Relaxed structures: TiMoC

Superlattices of TiMoC and TiWC were built with (0001) interfaces. Each has n planes of Mo and then n of W, and n was varied. Each stands free: its atoms and lattice relaxed, so the two kinds of layer share one in-plane lattice. The two pure crystals are given unstrained, in the same structure.

Ti2MoWC2 (P3m1), 2 + 2 superlattice, relaxed in PBEsol (GPAW):
{"group": "P3m1", "cell": {"a": 2.985, "c": 19.14}, "sites": [["C", "1a", 0, 0, 0.2504], ["C", "1a", 0, 0, 0.5008], ["C", "1a", 0, 0, 0.7504], ["C", "1a", 0, 0, 0], ["Mo", "1b", "1/3", "2/3", 0.6869], ["Mo", "1b", "1/3", "2/3", 0.9366], ["Ti", "1c", "2/3", "1/3", 0.0625], ["Ti", "1c", "2/3", "1/3", 0.3131], ["Ti", "1c", "2/3", "1/3", 0.5636], ["Ti", "1c", "2/3", "1/3", 0.8129], ["W", "1b", "1/3", "2/3", 0.1862], ["W", "1b", "1/3", "2/3", 0.4366]]}
